Relaxed structures: CoFe

A uniaxial stress strained CoFe along [0001]. Positive strain is tensile. The atoms and the rest of the lattice relaxed, so that the only stress is the imposed one.

CoFe (P-6m2), -1% uniaxial strain along [0001], relaxed in PBE (GPAW) (doubtful):
{"group": "P-6m2", "cell": {"a": 2.469, "c": 3.891}, "sites": [["Co", "1e", "2/3", "1/3", 0], ["Fe", "1b", 0, 0, 0.5]]}

CoFe (P-6m2), +1% uniaxial strain along [0001], relaxed in PBE (GPAW) (doubtful):
{"group": "P-6m2", "cell": {"a": 2.458, "c": 3.97}, "sites": [["Co", "1e", "2/3", "1/3", 0], ["Fe", "1b", 0, 0, 0.5]]}

CoFe (P-6m2), +2% uniaxial strain along [0001], relaxed in PBE (GPAW) (doubtful):
{"group": "P-6m2", "cell": {"a": 2.453, "c": 4.009}, "sites": [["Co", "1e", "2/3", "1/3", 0], ["Fe", "1b", 0, 0, 0.5]]}

CoFe (P-6m2), +2% uniaxial strain along [0001], other dimensions held, relaxed in PBE (GPAW) (doubtful):
{"group": "P-6m2", "cell": {"a": 2.464, "c": 4.009}, "sites": [["Co", "1e", "2/3", "1/3", 0], ["Fe", "1b", 0, 0, 0.5]]}
